Relaxed structures: W2RhCo

Superlattices of W2RhCo and Mo2RhCo were built with (100) interfaces. Each has n planes of W and then n of Mo, and n was varied. Each stands free: its atoms and lattice relaxed, so the two kinds of layer share one in-plane lattice. The two pure crystals are given unstrained, in the same structure.

MoWRhCo (Pmmm), 1 + 1 superlattice, relaxed in PBEsol:
{"group": "Pmmm", "cell": {"a": 2.68, "b": 5.36, "c": 7.515}, "sites": [["Co", "2o", 0.5, 0.25, 0], ["Mo", "2q", 0, 0, 0.2382], ["Rh", "2p", 0.5, 0.2498, 0.5], ["W", "2r", 0, 0.5, 0.2373]]}

MoWRhCo (Pmmm), 1 + 1 superlattice, relaxed in r2SCAN+rVV10:
{"group": "Pmmm", "cell": {"a": 2.683, "b": 5.365, "c": 7.54}, "sites": [["Co", "2o", 0.5, 0.2505, 0], ["Mo", "2q", 0, 0, 0.2382], ["Rh", "2p", 0.5, 0.2499, 0.5], ["W", "2r", 0, 0.5, 0.2372]]}

MoWRhCo (Pmmm), 1 + 1 superlattice, relaxed in HSE06:
{"group": "Pmmm", "cell": {"a": 2.68, "b": 5.336, "c": 7.541}, "sites": [["Co", "2o", 0.5, 0.2502, 0], ["Mo", "2q", 0, 0, 0.2392], ["Rh", "2p", 0.5, 0.2495, 0.5], ["W", "2r", 0, 0.5, 0.2383]]}

MoWRhCo (Pmmm), 2 + 2 superlattice, relaxed in r2SCAN:
{"group": "Pmmm", "cell": {"a": 2.688, "b": 7.565, "c": 10.752}, "sites": [["Co", "1b", 0.5, 0, 0], ["Co", "1d", 0.5, 0, 0.5], ["Co", "2s", 0.5, 0, 0.2506], ["Mo", "4u", 0, 0.2381, 0.1242], ["Rh", "1f", 0.5, 0.5, 0], ["Rh", "1h", 0.5, 0.5, 0.5], ["Rh", "2t", 0.5, 0.5, 0.2501], ["W", "4u", 0, 0.2381, 0.3741]]}

MoWRhCo (Pmmm), 2 + 2 superlattice, relaxed in PBEsol:
{"group": "Pmmm", "cell": {"a": 2.679, "b": 7.522, "c": 10.713}, "sites": [["Co", "1b", 0.5, 0, 0], ["Co", "1d", 0.5, 0, 0.5], ["Co", "2s", 0.5, 0, 0.2502], ["Mo", "4u", 0, 0.2383, 0.124], ["Rh", "1f", 0.5, 0.5, 0], ["Rh", "1h", 0.5, 0.5, 0.5], ["Rh", "2t", 0.5, 0.5, 0.25], ["W", "4u", 0, 0.2382, 0.374]]}

MoWRhCo (Pmmm), 2 + 2 superlattice, relaxed in r2SCAN+rVV10:
{"group": "Pmmm", "cell": {"a": 2.682, "b": 7.544, "c": 10.725}, "sites": [["Co", "1b", 0.5, 0, 0], ["Co", "1d", 0.5, 0, 0.5], ["Co", "2s", 0.5, 0, 0.2505], ["Mo", "4u", 0, 0.2381, 0.1242], ["Rh", "1f", 0.5, 0.5, 0], ["Rh", "1h", 0.5, 0.5, 0.5], ["Rh", "2t", 0.5, 0.5, 0.2501], ["W", "4u", 0, 0.2381, 0.3741]]}

MoWRhCo (Pmmm), 2 + 2 superlattice, relaxed in HSE06:
{"group": "Pmmm", "cell": {"a": 2.671, "b": 7.541, "c": 10.702}, "sites": [["Co", "1b", 0.5, 0, 0], ["Co", "1d", 0.5, 0, 0.5], ["Co", "2s", 0.5, 0, 0.2503], ["Mo", "4u", 0, 0.2391, 0.1239], ["Rh", "1f", 0.5, 0.5, 0], ["Rh", "1h", 0.5, 0.5, 0.5], ["Rh", "2t", 0.5, 0.5, 0.2499], ["W", "4u", 0, 0.2391, 0.3738]]}

Mo2RhCo (P4/mmm), relaxed in r2SCAN:
{"group": "P4/mmm", "cell": {"a": 2.682, "c": 7.558}, "sites": [["Co", "1c", 0.5, 0.5, 0], ["Mo", "2g", 0, 0, 0.2377], ["Rh", "1d", 0.5, 0.5, 0.5]]}

Mo2RhCo (P4/mmm), relaxed in PBEsol:
{"group": "P4/mmm", "cell": {"a": 2.671, "c": 7.509}, "sites": [["Co", "1c", 0.5, 0.5, 0], ["Mo", "2g", 0, 0, 0.2377], ["Rh", "1d", 0.5, 0.5, 0.5]]}

Mo2RhCo (P4/mmm), relaxed in r2SCAN+rVV10:
{"group": "P4/mmm", "cell": {"a": 2.675, "c": 7.537}, "sites": [["Co", "1c", 0.5, 0.5, 0], ["Mo", "2g", 0, 0, 0.2377], ["Rh", "1d", 0.5, 0.5, 0.5]]}

Mo2RhCo (P4/mmm), relaxed in HSE06:
{"group": "P4/mmm", "cell": {"a": 2.663, "c": 7.535}, "sites": [["Co", "1c", 0.5, 0.5, 0], ["Mo", "2g", 0, 0, 0.2383], ["Rh", "1d", 0.5, 0.5, 0.5]]}
